Relaxed structures: CaNiGeSi2

In CaNiGeSi2, every Ni atom was replaced by Co, Pd or Pt. Each began in the structure of CaNiGeSi2, and the atoms and the lattice relaxed within its symmetry.

CaNiGeSi2 (I4mm), relaxed in mBEEF (VASP):
{"group": "I4mm", "cell": {"a": 4.124, "c": 9.755}, "sites": [["Ca", "2a", 0, 0, 0.0005], ["Ge", "2a", 0, 0, 0.4107], ["Ni", "2a", 0, 0, 0.6492], ["Si", "4b", 0, 0.5, 0.2499]]}

CaNiGeSi2 (I4mm), relaxed in HISS (our DFT code):
{"group": "I4mm", "cell": {"a": 4.068, "c": 9.872}, "sites": [["Ca", "2a", 0, 0, 0.9997], ["Ge", "2a", 0, 0, 0.4113], ["Ni", "2a", 0, 0, 0.6493], ["Si", "4b", 0, 0.5, 0.2499]]}

CaNiGeSi2 (I4mm), relaxed in HSE06 (our DFT code):
{"group": "I4mm", "cell": {"a": 4.095, "c": 9.887}, "sites": [["Ca", "2a", 0, 0, 0.9993], ["Ge", "2a", 0, 0, 0.4117], ["Ni", "2a", 0, 0, 0.6496], ["Si", "4b", 0, 0.5, 0.2497]]}

CaNiGeSi2 (I4mm), relaxed in LDA (SIESTA):
{"group": "I4mm", "cell": {"a": 4.063, "c": 9.703}, "sites": [["Ca", "2a", 0, 0, 0.9974], ["Ge", "2a", 0, 0, 0.4133], ["Ni", "2a", 0, 0, 0.6503], ["Si", "4b", 0, 0.5, 0.2496]]}

CaCoGeSi2 (I4mm), relaxed in PBEsol (our DFT code):
{"group": "I4mm", "cell": {"a": 4.033, "c": 9.867}, "sites": [["Ca", "2a", 0, 0, 0.9946], ["Co", "2a", 0, 0, 0.6518], ["Ge", "2a", 0, 0, 0.4204], ["Si", "4b", 0, 0.5, 0.2466]]}

CaCoGeSi2 (I4mm), relaxed in mBEEF (VASP):
{"group": "I4mm", "cell": {"a": 4.074, "c": 9.787}, "sites": [["Ca", "2a", 0, 0, 0.9973], ["Co", "2a", 0, 0, 0.6517], ["Ge", "2a", 0, 0, 0.4173], ["Si", "4b", 0, 0.5, 0.2469]]}

CaCoGeSi2 (I4mm), relaxed in HSE06 (our DFT code):
{"group": "I4mm", "cell": {"a": 4.026, "c": 9.946}, "sites": [["Ca", "2a", 0, 0, 0.9944], ["Co", "2a", 0, 0, 0.6529], ["Ge", "2a", 0, 0, 0.4216], ["Si", "4b", 0, 0.5, 0.2456]]}

CaCoGeSi2 (I4mm), relaxed in LDA (SIESTA):
{"group": "I4mm", "cell": {"a": 4.002, "c": 9.818}, "sites": [["Ca", "2a", 0, 0, 0.9943], ["Co", "2a", 0, 0, 0.6518], ["Ge", "2a", 0, 0, 0.4204], ["Si", "4b", 0, 0.5, 0.2468]]}

CaPdGeSi2 (I4mm), relaxed in mBEEF (VASP):
{"group": "I4mm", "cell": {"a": 4.26, "c": 10.037}, "sites": [["Ca", "2a", 0, 0, 0.0012], ["Ge", "2a", 0, 0, 0.3998], ["Pd", "2a", 0, 0, 0.6464], ["Si", "4b", 0, 0.5, 0.2563]]}

CaPdGeSi2 (I4mm), relaxed in HSE06 (our DFT code):
{"group": "I4mm", "cell": {"a": 4.206, "c": 10.332}, "sites": [["Ca", "2a", 0, 0, 0.0009], ["Ge", "2a", 0, 0, 0.4034], ["Pd", "2a", 0, 0, 0.6438], ["Si", "4b", 0, 0.5, 0.256]]}

CaPdGeSi2 (I4mm), relaxed in LDA (SIESTA):
{"group": "I4mm", "cell": {"a": 4.208, "c": 10.023}, "sites": [["Ca", "2a", 0, 0, 0.9984], ["Ge", "2a", 0, 0, 0.4026], ["Pd", "2a", 0, 0, 0.6458], ["Si", "4b", 0, 0.5, 0.2567]]}

CaPtGeSi2 (I4mm), relaxed in mBEEF (VASP):
{"group": "I4mm", "cell": {"a": 4.272, "c": 9.93}, "sites": [["Ca", "2a", 0, 0, 0.9993], ["Ge", "2a", 0, 0, 0.4011], ["Pt", "2a", 0, 0, 0.6482], ["Si", "4b", 0, 0.5, 0.2557]]}

CaPtGeSi2 (I4mm), relaxed in LDA (SIESTA):
{"group": "I4mm", "cell": {"a": 4.245, "c": 9.9}, "sites": [["Ca", "2a", 0, 0, 0.9976], ["Ge", "2a", 0, 0, 0.4012], ["Pt", "2a", 0, 0, 0.6481], ["Si", "4b", 0, 0.5, 0.2566]]}

CaPtGeSi2 (I4mm), held on the lattice of CaNiGeSi2, relaxed in r2SCAN (our DFT code):
{"group": "I4mm", "cell": {"a": 4.107, "c": 9.831}, "sites": [["Ca", "2a", 0, 0, 0.9987], ["Ge", "2a", 0, 0, 0.4015], ["Pt", "2a", 0, 0, 0.6442], ["Si", "4b", 0, 0.5, 0.2579]]}

CaPtGeSi2 (I4mm), held on the lattice of CaNiGeSi2, relaxed in PBEsol (our DFT code):
{"group": "I4mm", "cell": {"a": 4.095, "c": 9.761}, "sites": [["Ca", "2a", 0, 0, 0.9984], ["Ge", "2a", 0, 0, 0.4015], ["Pt", "2a", 0, 0, 0.644], ["Si", "4b", 0, 0.5, 0.2581]]}

CaPtGeSi2 (I4mm), held on the lattice of CaNiGeSi2, relaxed in mBEEF (VASP):
{"group": "I4mm", "cell": {"a": 4.124, "c": 9.755}, "sites": [["Ca", "2a", 0, 0, 0.0007], ["Ge", "2a", 0, 0, 0.4004], ["Pt", "2a", 0, 0, 0.6444], ["Si", "4b", 0, 0.5, 0.2573]]}

CaPtGeSi2 (I4mm), held on the lattice of CaNiGeSi2, relaxed in HSE06 (our DFT code):
{"group": "I4mm", "cell": {"a": 4.095, "c": 9.887}, "sites": [["Ca", "2a", 0, 0, 0.9984], ["Ge", "2a", 0, 0, 0.4031], ["Pt", "2a", 0, 0, 0.6439], ["Si", "4b", 0, 0.5, 0.2573]]}

CaPtGeSi2 (I4mm), held on the lattice of CaNiGeSi2, relaxed in LDA (SIESTA):
{"group": "I4mm", "cell": {"a": 4.063, "c": 9.704}, "sites": [["Ca", "2a", 0, 0, 0.9977], ["Ge", "2a", 0, 0, 0.4014], ["Pt", "2a", 0, 0, 0.644], ["Si", "4b", 0, 0.5, 0.2585]]}
